Relaxed structures: Zr4CoGa

One point defect at a time was put into Zr4CoGa: Co vacancy; Ga-on-Co antisite; Zr-on-Ga antisite. The perfect cell has 24 atoms. Its lattice was held, and the atoms relaxed.

Zr4CoGa (P4/mcc), relaxed in r2SCAN+rVV10:
{"group": "P4/mcc", "cell": {"a": 6.526, "c": 5.432}, "sites": [["Co", "2a", 0, 0, 0.25], ["Ga", "2c", 0.5, 0.5, 0.25], ["Zr", "8m", 0.1511, 0.3241, 0]]}

A neutral Co vacancy in Zr4CoGa (P4/mcc), 24-atom cell, relaxed in r2SCAN:
{"group": "I422", "cell": {"a": 9.255, "c": 10.91}, "sites": [["Co", "2a", 0, 0, 0], ["Co", "4e", 0, 0, 0.247], ["Ga", "4c", 0, 0.5, 0], ["Ga", "4d", 0, 0.5, 0.25], ["Zr", "16k", 0.0867, 0.2399, 0.6268], ["Zr", "16k", 0.0893, 0.2391, 0.1251]]}

A neutral Co vacancy in Zr4CoGa (P4/mcc), 24-atom cell, relaxed in PBEsol:
{"group": "I422", "cell": {"a": 9.179, "c": 10.703}, "sites": [["Co", "2a", 0, 0, 0], ["Co", "4e", 0, 0, 0.2407], ["Ga", "4c", 0, 0.5, 0], ["Ga", "4d", 0, 0.5, 0.25], ["Zr", "16k", 0.0858, 0.2382, 0.6255], ["Zr", "16k", 0.0916, 0.24, 0.1249]]}

A neutral Co vacancy in Zr4CoGa (P4/mcc), 24-atom cell, relaxed in r2SCAN+rVV10:
{"group": "I422", "cell": {"a": 9.229, "c": 10.864}, "sites": [["Co", "2a", 0, 0, 0], ["Co", "4e", 0, 0, 0.2463], ["Ga", "4c", 0, 0.5, 0], ["Ga", "4d", 0, 0.5, 0.25], ["Zr", "16k", 0.0866, 0.2397, 0.6264], ["Zr", "16k", 0.0897, 0.2394, 0.125]]}

A neutral Ga-on-Co antisite in Zr4CoGa (P4/mcc), 24-atom cell, relaxed in r2SCAN:
{"group": "I422", "cell": {"a": 9.255, "c": 10.91}, "sites": [["Co", "2a", 0, 0, 0], ["Co", "4e", 0, 0, 0.2467], ["Ga", "2b", 0, 0, 0.5], ["Ga", "4c", 0, 0.5, 0], ["Ga", "4d", 0, 0.5, 0.25], ["Zr", "16k", 0.0859, 0.2379, 0.1255], ["Zr", "16k", 0.0933, 0.245, 0.6269]]}

A neutral Ga-on-Co antisite in Zr4CoGa (P4/mcc), 24-atom cell, relaxed in PBEsol:
{"group": "I422", "cell": {"a": 9.179, "c": 10.703}, "sites": [["Co", "2a", 0, 0, 0], ["Co", "4e", 0, 0, 0.2444], ["Ga", "2b", 0, 0, 0.5], ["Ga", "4c", 0, 0.5, 0], ["Ga", "4d", 0, 0.5, 0.25], ["Zr", "16k", 0.0875, 0.2385, 0.1254], ["Zr", "16k", 0.0935, 0.2448, 0.6268]]}

A neutral Ga-on-Co antisite in Zr4CoGa (P4/mcc), 24-atom cell, relaxed in r2SCAN+rVV10:
{"group": "I422", "cell": {"a": 9.229, "c": 10.864}, "sites": [["Co", "2a", 0, 0, 0], ["Co", "4e", 0, 0, 0.2467], ["Ga", "2b", 0, 0, 0.5], ["Ga", "4c", 0, 0.5, 0], ["Ga", "4d", 0, 0.5, 0.25], ["Zr", "16k", 0.0862, 0.2382, 0.1255], ["Zr", "16k", 0.0935, 0.2451, 0.6268]]}

A neutral Zr-on-Ga antisite in Zr4CoGa (P4/mcc), 24-atom cell, relaxed in r2SCAN:
{"group": "I422", "cell": {"a": 9.255, "c": 10.91}, "sites": [["Co", "4c", 0, 0.5, 0], ["Co", "4d", 0, 0.5, 0.25], ["Ga", "2b", 0, 0, 0.5], ["Ga", "4e", 0, 0, 0.252], ["Zr", "2a", 0, 0, 0], ["Zr", "16k", 0.0864, 0.2603, 0.3773], ["Zr", "16k", 0.088, 0.2704, 0.8706]]}

A neutral Zr-on-Ga antisite in Zr4CoGa (P4/mcc), 24-atom cell, relaxed in PBEsol:
{"group": "I422", "cell": {"a": 9.179, "c": 10.703}, "sites": [["Co", "4c", 0, 0.5, 0], ["Co", "4d", 0, 0.5, 0.25], ["Ga", "2b", 0, 0, 0.5], ["Ga", "4e", 0, 0, 0.2538], ["Zr", "2a", 0, 0, 0], ["Zr", "16k", 0.0876, 0.2608, 0.3773], ["Zr", "16k", 0.0884, 0.2682, 0.8702]]}

A neutral Zr-on-Ga antisite in Zr4CoGa (P4/mcc), 24-atom cell, relaxed in r2SCAN+rVV10:
{"group": "I422", "cell": {"a": 9.229, "c": 10.864}, "sites": [["Co", "4c", 0, 0.5, 0], ["Co", "4d", 0, 0.5, 0.25], ["Ga", "2b", 0, 0, 0.5], ["Ga", "4e", 0, 0, 0.2523], ["Zr", "2a", 0, 0, 0], ["Zr", "16k", 0.0867, 0.2603, 0.3772], ["Zr", "16k", 0.0883, 0.2699, 0.8706]]}
